Relaxed structures: GaAlAs2

One point defect at a time was put into GaAlAs2: Al vacancy (site 1 of 2); Ga interstitial. The perfect cell has 32 atoms. Its lattice was held, and the atoms relaxed.

A neutral Al vacancy (site 1 of 2) in GaAlAs2 (R3m), 32-atom cell, relaxed in PBE (GPAW):
{"group": "R3m", "cell": {"a": 8.137, "c": 39.824}, "sites": [["Al", "3a", 0, 0, 0.2506], ["Al", "9b", 0.1669, 0.3337, 0.5847], ["Al", "9b", 0.1673, 0.3347, 0.3333], ["As", "3a", 0, 0, 0.0555], ["As", "3a", 0, 0, 0.3131], ["As", "3a", 0, 0, 0.5629], ["As", "3a", 0, 0, 0.8124], ["As", "9b", 0.0003, 0.5001, 0.5634], ["As", "9b", 0.0018, 0.5009, 0.0624], ["As", "9b", 0.0019, 0.501, 0.812], ["As", "9b", 0.1701, 0.3403, 0.647], ["Ga", "3a", 0, 0, 0.4999], ["Ga", "3a", 0, 0, 0.7496], ["Ga", "9b", 0.011, 0.5055, 0.7488], ["Ga", "9b", 0.1667, 0.3335, 0.8339]]}

A neutral Ga interstitial in GaAlAs2 (R3m), 32-atom cell, relaxed in PBE (GPAW):
{"group": "R3m", "cell": {"a": 8.137, "c": 39.824}, "sites": [["Al", "3a", 0, 0, 0.5081], ["Al", "3a", 0, 0, 0.7617], ["Al", "9b", 0.0004, 0.5002, 0.5105], ["Al", "9b", 0.1678, 0.3356, 0.0953], ["As", "3a", 0, 0, 0.0775], ["As", "3a", 0, 0, 0.3237], ["As", "3a", 0, 0, 0.5705], ["As", "3a", 0, 0, 0.8238], ["As", "9b", 0.0015, 0.5008, 0.8237], ["As", "9b", 0.1667, 0.3334, 0.4084], ["As", "9b", 0.1688, 0.3376, 0.9059], ["As", "9b", 0.1724, 0.3448, 0.6578], ["Ga", "3a", 0, 0, 0.0161], ["Ga", "3a", 0, 0, 0.2613], ["Ga", "3a", 0, 0, 0.6359], ["Ga", "9b", 0.0066, 0.5033, 0.0126], ["Ga", "9b", 0.171, 0.342, 0.5928]]}
